Relaxed structures: InGa3N3As

In InGa3N3As, one N atom in 12 (next to 3 Ga and 1 In) was replaced by C, Si or P. All runs used one cell of 32 atoms, in which the atoms and the lattice relaxed.

InGa3N3As (Cm), relaxed in r2SCAN:
{"group": "Cm", "cell": {"a": 12.715, "b": 3.514, "c": 5.992, "beta": 116.44}, "sites": [["As", "2a", 0.4357, 0.5, 0.6283], ["Ga", "2a", 0.0232, 0.5, 0.8877], ["Ga", "2a", 0.2322, 0.5, 0.4059], ["Ga", "2a", 0.2509, 0, 0.9078], ["In", "2a", 0.496, 0.5, 0.2953], ["N", "2a", 0.1874, 0, 0.5168], ["N", "2a", 0.1968, 0.5, 0.0347], ["N", "2a", 0.4278, 0, 0.0736]]}

InGa3N3As (Cm), relaxed in PBEsol:
{"group": "Cm", "cell": {"a": 12.736, "b": 3.485, "c": 6.001, "beta": 116.38}, "sites": [["As", "2a", 0.4347, 0.5, 0.6265], ["Ga", "2a", 0.0248, 0.5, 0.8909], ["Ga", "2a", 0.2311, 0.5, 0.4048], ["Ga", "2a", 0.2508, 0, 0.9076], ["In", "2a", 0.4964, 0.5, 0.2962], ["N", "2a", 0.187, 0, 0.5169], ["N", "2a", 0.1975, 0.5, 0.0349], ["N", "2a", 0.4278, 0, 0.0722]]}

C substituting for N (next to 3 Ga and 1 In) in InGa3N3As (Cm), 1 in 12, relaxed in r2SCAN:
32
Lattice="-2.923 -3.4457 5.301 -2.923 3.4457 5.301 -10.2281 3.4457 -5.2456" pbc="T T T"
Ga -8.713 3.446 -2.09
In -5.731 1.727 -1.575
C -10.261 3.446 -0.725
Ga -3.686 0 0.3
Ga -10.284 1.744 0.328
Ga -10.284 5.148 0.328
Ga -6.682 0 0.863
Ga -13.27 1.719 0.882
Ga -6.72 3.446 0.863
Ga -13.27 5.172 0.882
As -1.6 0 1.308
As -8.163 1.701 1.343
N -5.017 0 1.904
N -11.612 1.719 1.938
N -11.612 5.172 1.938
Ga -5 -1.729 3.156
Ga -5 1.729 3.156
Ga -11.601 3.446 3.176
In -2.056 0 3.719
In -8.654 1.718 3.726
N -3.268 -1.73 4.16
N -9.806 0 4.214
N -3.268 1.73 4.16
N -9.819 3.446 4.202
N -6.616 -1.72 4.55
N -6.616 1.72 4.55
N -13.186 3.446 4.597
Ga -6.62 0 5.614
As -4.509 0 6.616
As -11.086 1.745 6.644
N -7.963 0 7.204
In -4.982 0 9.015

C substituting for N (next to 3 Ga and 1 In) in InGa3N3As (Cm), 1 in 12, relaxed in PBEsol:
32
Lattice="-2.9194 -3.432 5.2867 -2.9194 3.432 5.2867 -10.2381 3.432 -5.2439" pbc="T T T"
Ga -8.719 3.432 -2.09
In -5.734 1.721 -1.583
C -10.271 3.432 -0.736
Ga -3.693 0 0.292
Ga -10.301 1.736 0.316
Ga -10.301 5.127 0.316
Ga -6.666 0 0.859
Ga -13.263 1.711 0.874
Ga -6.712 3.432 0.86
Ga -13.263 5.153 0.874
As -1.605 0 1.302
As -8.172 1.689 1.319
N -5.007 0 1.904
N -11.609 1.711 1.932
N -11.609 5.153 1.932
Ga -5 -1.722 3.147
Ga -5 1.722 3.147
Ga -11.604 3.432 3.162
In -2.054 0 3.711
In -8.653 1.711 3.704
N -3.267 -1.723 4.152
N -9.812 0 4.196
N -3.267 1.723 4.152
N -9.82 3.432 4.184
N -6.618 -1.713 4.529
N -6.618 1.713 4.529
N -13.192 3.432 4.573
Ga -6.628 0 5.593
As -4.511 0 6.59
As -11.091 1.743 6.605
N -7.955 0 7.186
In -4.976 0 8.987

Si substituting for N (next to 3 Ga and 1 In) in InGa3N3As (Cm), 1 in 12, relaxed in r2SCAN:
32
Lattice="-3.0776 -3.6288 5.2618 -3.0776 3.6288 5.2618 -10.1603 3.6288 -4.8703" pbc="T T T"
Ga -8.362 3.629 -2.057
In -5.667 1.756 -1.414
Si -10.453 3.629 -0.851
N -3.671 1.731 -0.491
Ga -10.382 1.668 0.52
Ga -10.382 5.589 0.52
Ga -3.712 0 0.595
Ga -6.823 3.629 0.917
Ga -6.785 0 1.068
Ga -13.369 1.752 1.278
Ga -13.369 5.505 1.278
As -8.178 1.826 1.435
As -1.415 0 1.755
N -5.078 0 2.143
N -11.608 1.777 2.118
N -11.608 5.481 2.118
Ga -5.282 -2.004 3.316
Ga -5.282 2.004 3.316
Ga -11.646 3.629 3.366
In -3.053 0 3.733
In -8.745 1.873 3.848
N -3.499 -2.011 4.193
N -9.753 0 4.241
N -3.499 2.011 4.193
N -9.898 3.629 4.344
N -6.749 1.898 4.771
N -13.378 3.629 4.758
Ga -6.818 0 5.725
As -4.562 0 6.486
As -11.256 1.803 6.696
N -8.248 0 7.281
In -5.279 0 8.862

Si substituting for N (next to 3 Ga and 1 In) in InGa3N3As (Cm), 1 in 12, relaxed in PBEsol:
32
Lattice="-3.0796 -3.6179 5.2427 -3.0796 3.6179 5.2427 -10.1619 3.6179 -4.8497" pbc="T T T"
Ga -8.351 3.618 -2.046
In -5.663 1.744 -1.412
Si -10.452 3.618 -0.852
N -3.675 1.729 -0.479
Ga -10.399 1.661 0.517
Ga -10.399 5.575 0.517
Ga -3.721 0 0.606
Ga -6.814 3.618 0.915
Ga -6.788 0 1.07
Ga -13.363 1.735 1.282
Ga -13.363 5.5 1.282
As -8.19 1.824 1.416
As -1.427 0 1.757
N -11.606 1.773 2.124
N -11.606 5.463 2.124
N -5.09 0 2.155
Ga -5.289 -1.98 3.302
Ga -5.289 1.98 3.302
Ga -11.656 3.618 3.354
In -3.035 0 3.756
In -8.742 1.874 3.831
N -3.498 -2.014 4.177
N -9.743 0 4.222
N -3.498 2.014 4.177
N -9.903 3.618 4.331
N -13.386 3.618 4.725
N -6.755 1.889 4.764
Ga -6.836 0 5.71
As -4.56 0 6.428
As -11.269 1.794 6.659
N -8.25 0 7.261
In -5.282 0 8.805

P substituting for N (next to 3 Ga and 1 In) in InGa3N3As (Cm), 1 in 12, relaxed in r2SCAN:
32
Lattice="-2.9367 -3.5727 5.3042 -2.9367 3.5727 5.3042 -10.211 3.5727 -5.2129" pbc="T T T"
Ga -8.505 3.573 -2.211
In -5.698 1.769 -1.556
P -10.318 3.573 -0.708
Ga -3.679 0 0.332
Ga -10.255 1.612 0.499
Ga -10.255 5.533 0.499
Ga -6.759 3.573 0.818
Ga -6.69 0 0.911
Ga -13.31 1.763 0.927
Ga -13.31 5.382 0.927
As -1.567 0 1.283
As -8.077 1.768 1.357
N -5.004 0 1.939
N -11.6 1.732 1.977
N -11.6 5.413 1.977
Ga -5.069 -1.837 3.178
Ga -5.069 1.837 3.178
Ga -11.561 3.573 3.254
In -2.411 0 3.598
In -8.635 1.804 3.748
N -3.322 -1.847 4.146
N -3.322 1.847 4.146
N -9.734 0 4.152
N -9.792 3.573 4.211
N -6.626 -1.784 4.602
N -6.626 1.784 4.602
N -13.215 3.573 4.649
Ga -6.616 0 5.654
As -4.444 0 6.602
As -11.014 1.805 6.661
N -8.01 0 7.202
In -5.046 0 8.988

P substituting for N (next to 3 Ga and 1 In) in InGa3N3As (Cm), 1 in 12, relaxed in PBEsol:
32
Lattice="-2.9434 -3.5564 5.2943 -2.9434 3.5564 5.2943 -10.2243 3.5564 -5.1977" pbc="T T T"
Ga -8.511 3.556 -2.2
In -5.7 1.758 -1.558
P -10.334 3.556 -0.709
Ga -3.691 0 0.33
Ga -10.282 1.602 0.501
Ga -10.282 5.511 0.501
Ga -6.755 3.556 0.816
Ga -6.682 0 0.911
Ga -13.317 1.753 0.938
Ga -13.317 5.36 0.938
As -1.576 0 1.291
As -8.096 1.758 1.344
N -5.006 0 1.949
N -11.614 1.731 1.987
N -11.614 5.382 1.987
Ga -5.082 -1.825 3.172
Ga -5.082 1.825 3.172
Ga -11.581 3.556 3.246
In -2.42 0 3.604
In -8.644 1.799 3.736
N -3.333 -1.843 4.147
N -9.745 0 4.142
N -3.333 1.843 4.147
N -9.806 3.556 4.206
N -6.641 -1.775 4.594
N -6.641 1.775 4.594
N -13.243 3.556 4.636
Ga -6.639 0 5.642
As -4.461 0 6.584
As -11.039 1.798 6.638
N -8.023 0 7.195
In -5.059 0 8.969
